Relaxed structures: BP

One point defect at a time was put into BP: P vacancy; B vacancy; P-on-B antisite. The perfect cell has 32 atoms. Its lattice was held, and the atoms relaxed.

A neutral P vacancy in BP (F-43m), 32-atom cell, spin-polarized, relaxed in PBEsol (GPAW):
{"group": "I-43m", "cell": {"a": 9.045}, "sites": [["B", "8c", 0.1327, 0.1327, 0.1327], ["B", "24g", 0.1245, 0.375, 0.375], ["P", "6b", 0, 0, 0.5], ["P", "24g", 0.0014, 0.2487, 0.7513]]}

A neutral B vacancy in BP (F-43m), 32-atom cell, relaxed in PBEsol (GPAW):
{"group": "I-43m", "cell": {"a": 9.045}, "sites": [["B", "6b", 0, 0, 0.5], ["B", "24g", 0.0004, 0.2492, 0.2492], ["P", "8c", 0.1243, 0.1243, 0.8757], ["P", "24g", 0.125, 0.125, 0.3746]]}

A neutral P-on-B antisite in BP (F-43m), 32-atom cell, relaxed in PBEsol (GPAW):
{"group": "I-43m", "cell": {"a": 9.045}, "sites": [["B", "6b", 0, 0, 0.5], ["B", "24g", 0.0013, 0.2528, 0.2528], ["P", "2a", 0, 0, 0], ["P", "8c", 0.1393, 0.1393, 0.8607], ["P", "24g", 0.1237, 0.1237, 0.3753]]}
